Relaxed structures: Ba2Pd3AgIn4

In Ba2Pd3AgIn4, one In atom in 12 (site 2 of 3) was replaced by Cd, Tl or Pb. All runs used one cell of 30 atoms, in which the atoms and the lattice relaxed.

Ba2Pd3AgIn4 (C222), relaxed in r2SCAN (our DFT code):
{"group": "C222", "cell": {"a": 6.922, "b": 6.943, "c": 10.505}, "sites": [["Ag", "2b", 0, 0.5, 0], ["Ba", "4k", 0.25, 0.25, 0.759], ["In", "2c", 0, 0.5, 0.5], ["In", "2d", 0, 0, 0.5], ["In", "4k", 0.25, 0.25, 0.1224], ["Pd", "2a", 0, 0, 0], ["Pd", "4k", 0.25, 0.25, 0.3799]]}

Ba2Pd3AgIn4 (C222), relaxed in PBEsol (our DFT code):
{"group": "C222", "cell": {"a": 6.824, "b": 6.847, "c": 10.457}, "sites": [["Ag", "2b", 0, 0.5, 0], ["Ba", "4k", 0.25, 0.25, 0.7585], ["In", "2c", 0, 0.5, 0.5], ["In", "2d", 0, 0, 0.5], ["In", "4k", 0.25, 0.25, 0.123], ["Pd", "2a", 0, 0, 0], ["Pd", "4k", 0.25, 0.25, 0.3788]]}

Ba2Pd3AgIn4 (C222), relaxed in BEEF-vdW (VASP):
{"group": "C222", "cell": {"a": 7.069, "b": 7.094, "c": 10.655}, "sites": [["Ag", "2b", 0, 0.5, 0], ["Ba", "4k", 0.25, 0.25, 0.7596], ["In", "2c", 0, 0.5, 0.5], ["In", "2d", 0, 0, 0.5], ["In", "4k", 0.25, 0.25, 0.1231], ["Pd", "2a", 0, 0, 0], ["Pd", "4k", 0.25, 0.25, 0.3797]]}

Ba2Pd3AgIn4 (C222), relaxed in r2SCAN+rVV10 (our DFT code):
{"group": "C222", "cell": {"a": 6.873, "b": 6.896, "c": 10.461}, "sites": [["Ag", "2b", 0, 0.5, 0], ["Ba", "4k", 0.25, 0.25, 0.7587], ["In", "2c", 0, 0.5, 0.5], ["In", "2d", 0, 0, 0.5], ["In", "4k", 0.25, 0.25, 0.1227], ["Pd", "2a", 0, 0, 0], ["Pd", "4k", 0.25, 0.25, 0.3794]]}

Cd substituting for In (site 2 of 3) in Ba2Pd3AgIn4 (C222), 1 in 12, relaxed in r2SCAN (our DFT code):
{"group": "C222", "cell": {"a": 6.924, "b": 20.83, "c": 10.496}, "sites": [["Ag", "2b", 0, 0.5, 0], ["Ag", "4g", 0, 0.1662, 0], ["Ba", "4k", 0.25, 0.25, 0.7593], ["Ba", "8l", 0.249, 0.083, 0.2426], ["Cd", "2d", 0, 0, 0.5], ["In", "2c", 0, 0.5, 0.5], ["In", "4h", 0, 0.1663, 0.5], ["In", "4h", 0, 0.3322, 0.5], ["In", "4k", 0.25, 0.25, 0.1216], ["In", "8l", 0.2496, 0.4169, 0.8775], ["Pd", "2a", 0, 0, 0], ["Pd", "4g", 0, 0.3338, 0], ["Pd", "4k", 0.25, 0.25, 0.3791], ["Pd", "8l", 0.2457, 0.4153, 0.6198]]}

Cd substituting for In (site 2 of 3) in Ba2Pd3AgIn4 (C222), 1 in 12, relaxed in PBEsol (our DFT code):
{"group": "C222", "cell": {"a": 6.825, "b": 20.526, "c": 10.458}, "sites": [["Ag", "2b", 0, 0.5, 0], ["Ag", "4g", 0, 0.1667, 0], ["Ba", "4k", 0.25, 0.25, 0.7583], ["Ba", "8l", 0.2487, 0.0828, 0.2429], ["Cd", "2d", 0, 0, 0.5], ["In", "2c", 0, 0.5, 0.5], ["In", "4h", 0, 0.1659, 0.5], ["In", "4h", 0, 0.3327, 0.5], ["In", "4k", 0.25, 0.25, 0.1232], ["In", "8l", 0.2495, 0.4166, 0.8774], ["Pd", "2a", 0, 0, 0], ["Pd", "4g", 0, 0.3332, 0], ["Pd", "4k", 0.25, 0.25, 0.3789], ["Pd", "8l", 0.2463, 0.4157, 0.6217]]}

Cd substituting for In (site 2 of 3) in Ba2Pd3AgIn4 (C222), 1 in 12, relaxed in BEEF-vdW (VASP):
{"group": "C222", "cell": {"a": 7.084, "b": 21.286, "c": 10.639}, "sites": [["Ag", "2b", 0, 0.5, 0], ["Ag", "4g", 0, 0.1661, 0], ["Ba", "4k", 0.25, 0.25, 0.7603], ["Ba", "8l", 0.2495, 0.0832, 0.2418], ["Cd", "2d", 0, 0, 0.5], ["In", "2c", 0, 0.5, 0.5], ["In", "4h", 0, 0.1664, 0.5], ["In", "4h", 0, 0.3319, 0.5], ["In", "4k", 0.25, 0.25, 0.1217], ["In", "8l", 0.2498, 0.417, 0.8768], ["Pd", "2a", 0, 0, 0], ["Pd", "4g", 0, 0.3339, 0], ["Pd", "4k", 0.25, 0.25, 0.3785], ["Pd", "8l", 0.2449, 0.415, 0.62]]}

Tl substituting for In (site 2 of 3) in Ba2Pd3AgIn4 (C222), 1 in 12, relaxed in r2SCAN (our DFT code):
{"group": "C222", "cell": {"a": 6.95, "b": 20.814, "c": 10.51}, "sites": [["Ag", "2b", 0, 0.5, 0], ["Ag", "4g", 0, 0.1656, 0], ["Ba", "4k", 0.25, 0.25, 0.7605], ["Ba", "8l", 0.2497, 0.4162, 0.2421], ["In", "2c", 0, 0.5, 0.5], ["In", "4h", 0, 0.1681, 0.5], ["In", "4h", 0, 0.3314, 0.5], ["In", "4k", 0.25, 0.25, 0.1195], ["In", "8l", 0.2497, 0.4172, 0.8776], ["Pd", "2a", 0, 0, 0], ["Pd", "4g", 0, 0.3343, 0], ["Pd", "4k", 0.25, 0.25, 0.3765], ["Pd", "8l", 0.2446, 0.4142, 0.6207], ["Tl", "2d", 0, 0, 0.5]]}

Tl substituting for In (site 2 of 3) in Ba2Pd3AgIn4 (C222), 1 in 12, relaxed in PBEsol (our DFT code):
{"group": "C222", "cell": {"a": 6.856, "b": 20.51, "c": 10.461}, "sites": [["Ag", "2b", 0, 0.5, 0], ["Ag", "4g", 0, 0.1652, 0], ["Ba", "4k", 0.25, 0.25, 0.7602], ["Ba", "8l", 0.2494, 0.416, 0.2426], ["In", "2c", 0, 0.5, 0.5], ["In", "4h", 0, 0.1681, 0.5], ["In", "4h", 0, 0.3313, 0.5], ["In", "4k", 0.25, 0.25, 0.1194], ["In", "8l", 0.2498, 0.4174, 0.8764], ["Pd", "2a", 0, 0, 0], ["Pd", "4g", 0, 0.3347, 0], ["Pd", "4k", 0.25, 0.25, 0.3749], ["Pd", "8l", 0.245, 0.4144, 0.6214], ["Tl", "2d", 0, 0, 0.5]]}

Tl substituting for In (site 2 of 3) in Ba2Pd3AgIn4 (C222), 1 in 12, relaxed in BEEF-vdW (VASP):
{"group": "C222", "cell": {"a": 7.098, "b": 21.256, "c": 10.684}, "sites": [["Ag", "2b", 0, 0.5, 0], ["Ag", "4g", 0, 0.1655, 0], ["Ba", "4k", 0.25, 0.25, 0.7613], ["Ba", "8l", 0.2484, 0.4158, 0.2414], ["In", "2c", 0, 0.5, 0.5], ["In", "4h", 0, 0.168, 0.5], ["In", "4h", 0, 0.3308, 0.5], ["In", "4k", 0.25, 0.25, 0.1194], ["In", "8l", 0.2498, 0.0826, 0.8771], ["Pd", "2a", 0, 0, 0], ["Pd", "4g", 0, 0.3346, 0], ["Pd", "4k", 0.25, 0.25, 0.375], ["Pd", "8l", 0.2429, 0.4136, 0.6218], ["Tl", "2d", 0, 0, 0.5]]}

Pb substituting for In (site 2 of 3) in Ba2Pd3AgIn4 (C222), 1 in 12, relaxed in r2SCAN (our DFT code):
{"group": "C222", "cell": {"a": 6.967, "b": 20.663, "c": 10.568}, "sites": [["Ag", "2b", 0, 0.5, 0], ["Ag", "4g", 0, 0.1686, 0], ["Ba", "4k", 0.25, 0.25, 0.7572], ["Ba", "8l", 0.2478, 0.0823, 0.241], ["In", "2c", 0, 0.5, 0.5], ["In", "4h", 0, 0.1665, 0.5], ["In", "4h", 0, 0.3345, 0.5], ["In", "4k", 0.25, 0.25, 0.1261], ["In", "8l", 0.2482, 0.4153, 0.8809], ["Pb", "2d", 0, 0, 0.5], ["Pd", "2a", 0, 0, 0], ["Pd", "4g", 0, 0.3306, 0], ["Pd", "4k", 0.25, 0.25, 0.3819], ["Pd", "8l", 0.2454, 0.4154, 0.6251]]}

Pb substituting for In (site 2 of 3) in Ba2Pd3AgIn4 (C222), 1 in 12, relaxed in PBEsol (our DFT code):
{"group": "C222", "cell": {"a": 6.877, "b": 20.377, "c": 10.506}, "sites": [["Ag", "2b", 0, 0.5, 0], ["Ag", "4g", 0, 0.1696, 0], ["Ba", "4k", 0.25, 0.25, 0.7561], ["Ba", "8l", 0.2484, 0.0821, 0.2407], ["In", "2c", 0, 0.5, 0.5], ["In", "4h", 0, 0.166, 0.5], ["In", "4h", 0, 0.3348, 0.5], ["In", "4k", 0.25, 0.25, 0.1285], ["In", "8l", 0.2489, 0.415, 0.8811], ["Pb", "2d", 0, 0, 0.5], ["Pd", "2a", 0, 0, 0], ["Pd", "4g", 0, 0.3299, 0], ["Pd", "4k", 0.25, 0.25, 0.3825], ["Pd", "8l", 0.2459, 0.4158, 0.6265]]}

Pb substituting for In (site 2 of 3) in Ba2Pd3AgIn4 (C222), 1 in 12, relaxed in BEEF-vdW (VASP):
{"group": "C222", "cell": {"a": 7.11, "b": 21.12, "c": 10.738}, "sites": [["Ag", "2b", 0, 0.5, 0], ["Ag", "4g", 0, 0.1686, 0], ["Ba", "4k", 0.25, 0.25, 0.7576], ["Ba", "8l", 0.2487, 0.0825, 0.24], ["In", "2c", 0, 0.5, 0.5], ["In", "4h", 0, 0.1662, 0.5], ["In", "4h", 0, 0.3342, 0.5], ["In", "4k", 0.25, 0.25, 0.1266], ["In", "8l", 0.2487, 0.4154, 0.8804], ["Pb", "2d", 0, 0, 0.5], ["Pd", "2a", 0, 0, 0], ["Pd", "4g", 0, 0.3309, 0], ["Pd", "4k", 0.25, 0.25, 0.3811], ["Pd", "8l", 0.2443, 0.4151, 0.6262]]}

Pb substituting for In (site 2 of 3) in Ba2Pd3AgIn4 (C222), 1 in 12, relaxed in r2SCAN+rVV10 (our DFT code):
{"group": "C222", "cell": {"a": 6.917, "b": 20.52, "c": 10.524}, "sites": [["Ag", "2b", 0, 0.5, 0], ["Ag", "4g", 0, 0.1689, 0], ["Ba", "4k", 0.25, 0.25, 0.7567], ["Ba", "8l", 0.2479, 0.0822, 0.2411], ["In", "2c", 0, 0.5, 0.5], ["In", "4h", 0, 0.1663, 0.5], ["In", "4h", 0, 0.3347, 0.5], ["In", "4k", 0.25, 0.25, 0.1269], ["In", "8l", 0.2484, 0.4152, 0.8809], ["Pb", "2d", 0, 0, 0.5], ["Pd", "2a", 0, 0, 0], ["Pd", "4g", 0, 0.3304, 0], ["Pd", "4k", 0.25, 0.25, 0.3819], ["Pd", "8l", 0.2456, 0.4155, 0.6258]]}
